Relaxed structures: GaBP2

One point defect at a time was put into GaBP2: B vacancy; P-on-B antisite; P-on-Ga antisite. The perfect cell has 28 atoms. Its lattice was held, and the atoms relaxed.

A neutral B vacancy in GaBP2 (R3m), 28-atom cell, relaxed in r2SCAN (VASP):
{"group": "R3", "cell": {"a": 9.333, "c": 17.611}, "sites": [["B", "9b", 0.0487, 0.2383, 0.4917], ["B", "9b", 0.1437, 0.7122, 0.8254], ["Ga", "3a", 0, 0, 0.3241], ["Ga", "9b", 0.0361, 0.1874, 0.9907], ["Ga", "9b", 0.149, 0.7305, 0.3194], ["P", "3a", 0, 0, 0.4583], ["P", "3a", 0, 0, 0.8277], ["P", "9b", 0.0455, 0.2358, 0.1242], ["P", "9b", 0.0649, 0.255, 0.6032], ["P", "9b", 0.1259, 0.7194, 0.4514], ["P", "9b", 0.1465, 0.7315, 0.9364]]}

A neutral B vacancy in GaBP2 (R3m), 28-atom cell, relaxed in PBEsol (VASP):
{"group": "R3", "cell": {"a": 9.284, "c": 17.583}, "sites": [["B", "9b", 0.0482, 0.2383, 0.3013], ["B", "9b", 0.1437, 0.7122, 0.635], ["Ga", "3a", 0, 0, 0.1346], ["Ga", "9b", 0.0358, 0.1857, 0.8007], ["Ga", "9b", 0.1497, 0.7317, 0.1295], ["P", "3a", 0, 0, 0.2689], ["P", "3a", 0, 0, 0.6408], ["P", "9b", 0.0457, 0.2361, 0.9344], ["P", "9b", 0.066, 0.2561, 0.4127], ["P", "9b", 0.1259, 0.7191, 0.2616], ["P", "9b", 0.1473, 0.7329, 0.746]]}

A neutral P-on-B antisite in GaBP2 (R3m), 28-atom cell, relaxed in r2SCAN (VASP):
{"group": "R3", "cell": {"a": 9.333, "c": 17.611}, "sites": [["B", "9b", 0.0433, 0.2272, 0.4887], ["B", "9b", 0.1401, 0.7006, 0.819], ["Ga", "3a", 0, 0, 0.321], ["Ga", "9b", 0.0496, 0.2417, 0.9848], ["Ga", "9b", 0.1387, 0.7162, 0.321], ["P", "3a", 0, 0, 0.4539], ["P", "3a", 0, 0, 0.8073], ["P", "3a", 0, 0, 0.9318], ["P", "9b", 0.0402, 0.2343, 0.1182], ["P", "9b", 0.0473, 0.2353, 0.6007], ["P", "9b", 0.1085, 0.7241, 0.4519], ["P", "9b", 0.1447, 0.7128, 0.9299]]}

A neutral P-on-B antisite in GaBP2 (R3m), 28-atom cell, relaxed in PBEsol (VASP):
{"group": "R3", "cell": {"a": 9.284, "c": 17.583}, "sites": [["B", "9b", 0.0418, 0.2275, 0.2985], ["B", "9b", 0.1407, 0.7011, 0.6288], ["Ga", "3a", 0, 0, 0.1316], ["Ga", "9b", 0.0499, 0.2419, 0.7954], ["Ga", "9b", 0.1389, 0.7163, 0.1312], ["P", "3a", 0, 0, 0.2642], ["P", "3a", 0, 0, 0.6169], ["P", "3a", 0, 0, 0.7418], ["P", "9b", 0.0402, 0.2344, 0.9288], ["P", "9b", 0.0474, 0.2356, 0.4103], ["P", "9b", 0.1086, 0.7246, 0.262], ["P", "9b", 0.1449, 0.7129, 0.7395]]}

A neutral P-on-Ga antisite in GaBP2 (R3m), 28-atom cell, relaxed in r2SCAN (VASP):
{"group": "R3", "cell": {"a": 9.333, "c": 17.611}, "sites": [["B", "3a", 0, 0, 0.6767], ["B", "9b", 0.0475, 0.2342, 0.3469], ["B", "9b", 0.1434, 0.7142, 0.6742], ["Ga", "9b", 0.0541, 0.2424, 0.8442], ["Ga", "9b", 0.1471, 0.722, 0.1773], ["P", "3a", 0, 0, 0.1618], ["P", "3a", 0, 0, 0.3226], ["P", "3a", 0, 0, 0.7887], ["P", "9b", 0.0506, 0.2408, 0.9757], ["P", "9b", 0.0553, 0.2441, 0.4572], ["P", "9b", 0.1431, 0.7162, 0.3093], ["P", "9b", 0.1481, 0.7104, 0.7843]]}

A neutral P-on-Ga antisite in GaBP2 (R3m), 28-atom cell, relaxed in PBEsol (VASP):
{"group": "R3", "cell": {"a": 9.284, "c": 17.583}, "sites": [["B", "3a", 0, 0, 0.0578], ["B", "9b", 0.0477, 0.2358, 0.7273], ["B", "9b", 0.1437, 0.7141, 0.0556], ["Ga", "9b", 0.054, 0.2422, 0.226], ["Ga", "9b", 0.1477, 0.7222, 0.559], ["P", "3a", 0, 0, 0.1696], ["P", "3a", 0, 0, 0.5463], ["P", "3a", 0, 0, 0.7035], ["P", "9b", 0.0498, 0.2403, 0.3576], ["P", "9b", 0.0557, 0.2441, 0.8377], ["P", "9b", 0.1434, 0.7159, 0.6911], ["P", "9b", 0.1475, 0.7101, 0.1659]]}
